Relaxed structures: LaCu2

A uniaxial stress strained LaCu2 along [0001]. Positive strain is tensile. The atoms and the rest of the lattice relaxed, so that the only stress is the imposed one.

LaCu2 (P6/mmm), +0.8% uniaxial strain along [0001], relaxed in PBEsol (our DFT code):
{"group": "P6/mmm", "cell": {"a": 4.264, "c": 3.78}, "sites": [["Cu", "2d", "1/3", "2/3", 0.5], ["La", "1a", 0, 0, 0]]}

LaCu2 (P6/mmm), +0.8% uniaxial strain along [0001], relaxed in LDA (GPAW):
{"group": "P6/mmm", "cell": {"a": 4.216, "c": 3.752}, "sites": [["Cu", "2d", "1/3", "2/3", 0.5], ["La", "1a", 0, 0, 0]]}

LaCu2 (P6/mmm), +0.8% uniaxial strain along [0001], relaxed in r2SCAN (our DFT code):
{"group": "P6/mmm", "cell": {"a": 4.292, "c": 3.89}, "sites": [["Cu", "2d", "1/3", "2/3", 0.5], ["La", "1a", 0, 0, 0]]}

LaCu2 (P6/mmm), +0.8% uniaxial strain along [0001], relaxed in PBE (SIESTA):
{"group": "P6/mmm", "cell": {"a": 4.329, "c": 3.854}, "sites": [["Cu", "2d", "1/3", "2/3", 0.5], ["La", "1a", 0, 0, 0]]}

LaCu2 (P6/mmm), +1.6% uniaxial strain along [0001], relaxed in PBEsol (our DFT code):
{"group": "P6/mmm", "cell": {"a": 4.255, "c": 3.81}, "sites": [["Cu", "2d", "1/3", "2/3", 0.5], ["La", "1a", 0, 0, 0]]}

LaCu2 (P6/mmm), +1.6% uniaxial strain along [0001], relaxed in LDA (GPAW):
{"group": "P6/mmm", "cell": {"a": 4.207, "c": 3.782}, "sites": [["Cu", "2d", "1/3", "2/3", 0.5], ["La", "1a", 0, 0, 0]]}

LaCu2 (P6/mmm), +1.6% uniaxial strain along [0001], relaxed in r2SCAN (our DFT code):
{"group": "P6/mmm", "cell": {"a": 4.283, "c": 3.921}, "sites": [["Cu", "2d", "1/3", "2/3", 0.5], ["La", "1a", 0, 0, 0]]}

LaCu2 (P6/mmm), +1.6% uniaxial strain along [0001], relaxed in PBE (SIESTA):
{"group": "P6/mmm", "cell": {"a": 4.32, "c": 3.885}, "sites": [["Cu", "2d", "1/3", "2/3", 0.5], ["La", "1a", 0, 0, 0]]}

LaCu2 (P6/mmm), +2.4% uniaxial strain along [0001], relaxed in PBEsol (our DFT code):
{"group": "P6/mmm", "cell": {"a": 4.246, "c": 3.84}, "sites": [["Cu", "2d", "1/3", "2/3", 0.5], ["La", "1a", 0, 0, 0]]}

LaCu2 (P6/mmm), +2.4% uniaxial strain along [0001], relaxed in LDA (GPAW):
{"group": "P6/mmm", "cell": {"a": 4.198, "c": 3.812}, "sites": [["Cu", "2d", "1/3", "2/3", 0.5], ["La", "1a", 0, 0, 0]]}

LaCu2 (P6/mmm), +2.4% uniaxial strain along [0001], relaxed in r2SCAN (our DFT code):
{"group": "P6/mmm", "cell": {"a": 4.274, "c": 3.952}, "sites": [["Cu", "2d", "1/3", "2/3", 0.5], ["La", "1a", 0, 0, 0]]}

LaCu2 (P6/mmm), +2.4% uniaxial strain along [0001], relaxed in PBE (SIESTA):
{"group": "P6/mmm", "cell": {"a": 4.31, "c": 3.915}, "sites": [["Cu", "2d", "1/3", "2/3", 0.5], ["La", "1a", 0, 0, 0]]}

LaCu2 (P6/mmm), +2.4% uniaxial strain along [0001], other dimensions held, relaxed in PBEsol (our DFT code):
{"group": "P6/mmm", "cell": {"a": 4.273, "c": 3.84}, "sites": [["Cu", "2d", "1/3", "2/3", 0.5], ["La", "1a", 0, 0, 0]]}

LaCu2 (P6/mmm), +2.4% uniaxial strain along [0001], other dimensions held, relaxed in LDA (GPAW):
{"group": "P6/mmm", "cell": {"a": 4.225, "c": 3.812}, "sites": [["Cu", "2d", "1/3", "2/3", 0.5], ["La", "1a", 0, 0, 0]]}

LaCu2 (P6/mmm), +2.4% uniaxial strain along [0001], other dimensions held, relaxed in r2SCAN (our DFT code):
{"group": "P6/mmm", "cell": {"a": 4.302, "c": 3.952}, "sites": [["Cu", "2d", "1/3", "2/3", 0.5], ["La", "1a", 0, 0, 0]]}

LaCu2 (P6/mmm), +2.4% uniaxial strain along [0001], other dimensions held, relaxed in PBE (SIESTA):
{"group": "P6/mmm", "cell": {"a": 4.339, "c": 3.915}, "sites": [["Cu", "2d", "1/3", "2/3", 0.5], ["La", "1a", 0, 0, 0]]}
